Relaxed structures: FePtPdNi5

In FePtPdNi5, one Pt atom in 4 was replaced by Zn, Ga or Au. All runs used one cell of 32 atoms, in which the atoms and the lattice relaxed.

FePtPdNi5 (Amm2), spin-polarized, relaxed in PBEsol:
{"group": "Amm2", "cell": {"a": 3.59, "b": 7.177, "c": 7.297}, "sites": [["Fe", "2a", 0, 0, 0.4895], ["Ni", "2b", 0.5, 0, 0.2583], ["Ni", "4d", 0, 0.2453, 0.2538], ["Ni", "4e", 0.5, 0.246, 0.497], ["Pd", "2b", 0.5, 0, 0.7407], ["Pt", "2a", 0, 0, 0.01]]}

FePtPdNi5 (Amm2), spin-polarized, relaxed in r2SCAN:
{"group": "Amm2", "cell": {"a": 3.614, "b": 7.211, "c": 7.372}, "sites": [["Fe", "2a", 0, 0, 0.4908], ["Ni", "2b", 0.5, 0, 0.2576], ["Ni", "4d", 0, 0.2448, 0.2546], ["Ni", "4e", 0.5, 0.2463, 0.4958], ["Pd", "2b", 0.5, 0, 0.7406], ["Pt", "2a", 0, 0, 0.0103]]}

Zn substituting for Pt in FePtPdNi5 (Amm2), 1 in 4, spin-polarized, relaxed in PBEsol:
{"group": "Cmm2", "cell": {"a": 7.138, "b": 14.357, "c": 7.272}, "sites": [["Fe", "2a", 0, 0, 0.4879], ["Fe", "2b", 0, 0.5, 0.4915], ["Fe", "4e", 0, 0.2504, 0.9894], ["Ni", "4c", 0.25, 0.25, 0.7589], ["Ni", "4d", 0.2479, 0, 0.2555], ["Ni", "4e", 0, 0.1217, 0.2502], ["Ni", "4e", 0, 0.129, 0.7532], ["Ni", "4e", 0, 0.3733, 0.7527], ["Ni", "4e", 0, 0.3777, 0.2553], ["Ni", "8f", 0.2469, 0.1264, 0.9985], ["Ni", "8f", 0.2479, 0.1223, 0.4972], ["Pd", "4c", 0.25, 0.25, 0.2404], ["Pd", "4d", 0.2436, 0, 0.7455], ["Pt", "2b", 0, 0.5, 0.0091], ["Pt", "4e", 0, 0.2511, 0.5094], ["Zn", "2a", 0, 0, 0.0081]]}

Zn substituting for Pt in FePtPdNi5 (Amm2), 1 in 4, spin-polarized, relaxed in r2SCAN:
{"group": "Cmm2", "cell": {"a": 7.173, "b": 14.443, "c": 7.347}, "sites": [["Fe", "2a", 0, 0, 0.4885], ["Fe", "2b", 0, 0.5, 0.4927], ["Fe", "4e", 0, 0.2499, 0.9902], ["Ni", "4c", 0.25, 0.25, 0.7583], ["Ni", "4d", 0.2476, 0, 0.2544], ["Ni", "4e", 0, 0.1214, 0.2492], ["Ni", "4e", 0, 0.1293, 0.753], ["Ni", "4e", 0, 0.3732, 0.7532], ["Ni", "4e", 0, 0.3779, 0.2567], ["Ni", "8f", 0.2465, 0.1261, 0.9982], ["Ni", "8f", 0.2468, 0.1226, 0.4965], ["Pd", "4c", 0.25, 0.25, 0.2403], ["Pd", "4d", 0.2435, 0, 0.7459], ["Pt", "2b", 0, 0.5, 0.0096], ["Pt", "4e", 0, 0.2519, 0.5101], ["Zn", "2a", 0, 0, 0.0075]]}

Ga substituting for Pt in FePtPdNi5 (Amm2), 1 in 4, spin-polarized, relaxed in PBEsol:
{"group": "Cmm2", "cell": {"a": 7.144, "b": 14.356, "c": 7.275}, "sites": [["Fe", "2a", 0, 0, 0.512], ["Fe", "2b", 0, 0.5, 0.5085], ["Fe", "4e", 0, 0.2507, 0.0106], ["Ga", "2a", 0, 0, 0.9914], ["Ni", "4c", 0.25, 0.25, 0.2411], ["Ni", "4d", 0.2481, 0, 0.7443], ["Ni", "4e", 0, 0.1215, 0.7506], ["Ni", "4e", 0, 0.1292, 0.2467], ["Ni", "4e", 0, 0.3733, 0.2475], ["Ni", "4e", 0, 0.3777, 0.7445], ["Ni", "8f", 0.2465, 0.1264, 0.0014], ["Ni", "8f", 0.248, 0.1223, 0.5029], ["Pd", "4c", 0.25, 0.25, 0.7596], ["Pd", "4d", 0.2434, 0, 0.2545], ["Pt", "2b", 0, 0.5, 0.991], ["Pt", "4e", 0, 0.251, 0.4906]]}

Ga substituting for Pt in FePtPdNi5 (Amm2), 1 in 4, spin-polarized, relaxed in r2SCAN:
{"group": "Cmm2", "cell": {"a": 7.183, "b": 14.444, "c": 7.344}, "sites": [["Fe", "2a", 0, 0, 0.4886], ["Fe", "2b", 0, 0.5, 0.4926], ["Fe", "4e", 0, 0.2502, 0.9902], ["Ga", "2a", 0, 0, 0.0079], ["Ni", "4c", 0.25, 0.25, 0.7585], ["Ni", "4d", 0.2475, 0, 0.2544], ["Ni", "4e", 0, 0.1212, 0.2484], ["Ni", "4e", 0, 0.1295, 0.7533], ["Ni", "4e", 0, 0.3732, 0.7528], ["Ni", "4e", 0, 0.3779, 0.2568], ["Ni", "8f", 0.2463, 0.1262, 0.9984], ["Ni", "8f", 0.2469, 0.1225, 0.4965], ["Pd", "4c", 0.25, 0.25, 0.2404], ["Pd", "4d", 0.2431, 0, 0.746], ["Pt", "2b", 0, 0.5, 0.0095], ["Pt", "4e", 0, 0.2518, 0.51]]}

Au substituting for Pt in FePtPdNi5 (Amm2), 1 in 4, spin-polarized, relaxed in PBEsol:
{"group": "Cmm2", "cell": {"a": 7.175, "b": 14.386, "c": 7.316}, "sites": [["Au", "2a", 0, 0, 0.0107], ["Fe", "2a", 0, 0, 0.4894], ["Fe", "2b", 0, 0.5, 0.49], ["Fe", "4e", 0, 0.2494, 0.989], ["Ni", "4c", 0.25, 0.25, 0.757], ["Ni", "4d", 0.2467, 0.5, 0.2619], ["Ni", "4e", 0, 0.1237, 0.2573], ["Ni", "4e", 0, 0.1283, 0.7507], ["Ni", "4e", 0, 0.3723, 0.7529], ["Ni", "4e", 0, 0.3771, 0.2542], ["Ni", "8f", 0.2461, 0.3714, 0.9961], ["Ni", "8f", 0.2493, 0.1233, 0.4974], ["Pd", "4c", 0.25, 0.25, 0.2407], ["Pd", "4d", 0.2486, 0.5, 0.7399], ["Pt", "2b", 0, 0.5, 0.0101], ["Pt", "4e", 0, 0.2506, 0.5092]]}

Au substituting for Pt in FePtPdNi5 (Amm2), 1 in 4, spin-polarized, relaxed in r2SCAN:
{"group": "Cmm2", "cell": {"a": 7.214, "b": 14.467, "c": 7.395}, "sites": [["Au", "2a", 0, 0, 0.011], ["Fe", "2a", 0, 0, 0.4904], ["Fe", "2b", 0, 0.5, 0.4916], ["Fe", "4e", 0, 0.2492, 0.99], ["Ni", "4c", 0.25, 0.25, 0.7562], ["Ni", "4d", 0.2463, 0.5, 0.2618], ["Ni", "4e", 0, 0.1235, 0.258], ["Ni", "4e", 0, 0.1285, 0.7504], ["Ni", "4e", 0, 0.3719, 0.7537], ["Ni", "4e", 0, 0.3775, 0.2552], ["Ni", "8f", 0.2461, 0.3713, 0.995], ["Ni", "8f", 0.249, 0.1234, 0.4964], ["Pd", "4c", 0.25, 0.25, 0.2405], ["Pd", "4d", 0.2484, 0.5, 0.7401], ["Pt", "2b", 0, 0.5, 0.0105], ["Pt", "4e", 0, 0.2507, 0.5095]]}
